Relaxed structures: Zr3Pt2PdZn3

Films of Zr3Pt2PdZn3 with (10-10) faces were cut to different thicknesses. Each has the bulk's composition, and bare surfaces. Indices refer to the conventional cell of the ordered crystal (P-62m). The in-plane lattice was held at the bulk's, and all atoms relaxed.

Zr3Pt2PdZn3 (P-62m), relaxed in PBEsol:
{"group": "P-62m", "cell": {"a": 7.153, "c": 3.442}, "sites": [["Pd", "1b", 0, 0, 0.5], ["Pt", "2c", "1/3", "2/3", 0], ["Zn", "3f", 0, 0.2663, 0], ["Zr", "3g", 0, 0.601, 0.5]]}

The (10-10) surface of Zr3Pt2PdZn3 (P-62m), 6.2 Å film, relaxed in r2SCAN:
9
Lattice="7.1782 0 0 0 3.4957 0 0 0 17.9526" pbc="T T F"
Zr 2.062 0 6.7
Pt 0.023 1.748 6.999
Zn 4.578 1.748 7.222
Pd 3.585 0 8.976
Zr 6.487 0 8.976
Zn 1.726 1.748 8.976
Zn 4.578 1.748 10.731
Pt 0.023 1.748 10.954
Zr 2.062 0 11.252

The (10-10) surface of Zr3Pt2PdZn3 (P-62m), 6.2 Å film, relaxed in PBEsol:
9
Lattice="7.1525 0 0 0 3.4421 0 0 0 17.9526" pbc="T T F"
Zr 2.057 0 6.714
Pt 0.017 1.721 7
Zn 4.563 1.721 7.215
Pd 3.588 0 8.976
Zr 6.458 0 8.976
Zn 1.715 1.721 8.976
Zn 4.563 1.721 10.738
Pt 0.017 1.721 10.953
Zr 2.057 0 11.239

The (10-10) surface of Zr3Pt2PdZn3 (P-62m), 12.4 Å film, relaxed in r2SCAN:
18
Lattice="7.1782 0 0 0 3.4957 0 0 0 24.1472" pbc="T T F"
Zr 2.092 0 6.738
Pt 0.038 1.748 6.968
Zn 4.599 1.748 7.149
Zr 6.491 0 8.936
Pd 3.6 0 8.954
Zn 1.71 1.748 9.063
Zn 4.511 1.748 10.607
Pt 7.144 1.748 11.026
Zr 2.117 0 11.489
Zr 5.706 0 12.658
Pt 3.554 1.748 13.121
Zn 0.922 1.748 13.54
Zn 5.299 1.748 15.084
Pd 0.011 0 15.193
Zr 2.902 0 15.211
Zn 1.01 1.748 16.999
Pt 3.627 1.748 17.18
Zr 5.681 0 17.409

The (10-10) surface of Zr3Pt2PdZn3 (P-62m), 12.4 Å film, relaxed in PBEsol:
18
Lattice="7.1525 0 0 0 3.4421 0 0 0 24.1472" pbc="T T F"
Zr 2.075 0 6.763
Pt 0.029 1.721 6.979
Zn 4.583 1.721 7.166
Zr 6.456 0 8.949
Pd 3.588 0 8.961
Zn 1.688 1.721 9.065
Zn 4.512 1.721 10.623
Pt 7.126 1.721 11.034
Zr 2.128 0 11.47
Zr 5.704 0 12.677
Pt 3.55 1.721 13.113
Zn 0.936 1.721 13.524
Zn 5.264 1.721 15.082
Pd 0.012 0 15.187
Zr 2.88 0 15.198
Zn 1.007 1.721 16.981
Pt 3.605 1.721 17.168
Zr 5.651 0 17.384

The (10-10) surface of Zr3Pt2PdZn3 (P-62m), 18.6 Å film, relaxed in r2SCAN:
27
Lattice="7.1782 0 0 0 3.4957 0 0 0 30.3417" pbc="T T F"
Zr 2.088 0 6.733
Pt 0.038 1.748 6.958
Zn 4.603 1.748 7.141
Pd 3.61 0 8.941
Zr 6.509 0 8.937
Zn 1.722 1.748 9.055
Zn 4.531 1.748 10.596
Pt 7.157 1.748 11.017
Zr 2.121 0 11.487
Zr 5.723 0 12.686
Pt 3.569 1.748 13.105
Zn 0.92 1.748 13.526
Zr 2.874 0 15.171
Pd 7.169 0 15.171
Zn 5.273 1.748 15.171
Zn 0.92 1.748 16.816
Pt 3.569 1.748 17.237
Zr 5.723 0 17.655
Zr 2.121 0 18.855
Pt 7.157 1.748 19.325
Zn 4.531 1.748 19.746
Zn 1.722 1.748 21.287
Pd 3.61 0 21.401
Zr 6.509 0 21.405
Zn 4.603 1.748 23.201
Pt 0.038 1.748 23.384
Zr 2.088 0 23.609

The (10-10) surface of Zr3Pt2PdZn3 (P-62m), 18.6 Å film, relaxed in PBEsol:
27
Lattice="7.1525 0 0 0 3.4421 0 0 0 30.3417" pbc="T T F"
Zr 2.072 0 6.763
Pt 0.031 1.721 6.98
Zn 4.59 1.721 7.171
Pd 3.595 0 8.956
Zr 6.469 0 8.959
Zn 1.696 1.721 9.067
Zn 4.528 1.721 10.621
Pt 7.137 1.721 11.037
Zr 2.134 0 11.475
Zr 5.713 0 12.705
Pt 3.559 1.721 13.111
Zn 0.929 1.721 13.518
Zr 2.846 0 15.171
Pd 7.143 0 15.171
Zn 5.241 1.721 15.171
Zn 0.929 1.721 16.824
Pt 3.559 1.721 17.231
Zr 5.713 0 17.637
Zr 2.134 0 18.867
Pt 7.137 1.721 19.305
Zn 4.528 1.721 19.721
Zn 1.696 1.721 21.275
Pd 3.595 0 21.386
Zr 6.469 0 21.383
Zn 4.59 1.721 23.171
Pt 0.031 1.721 23.362
Zr 2.072 0 23.579
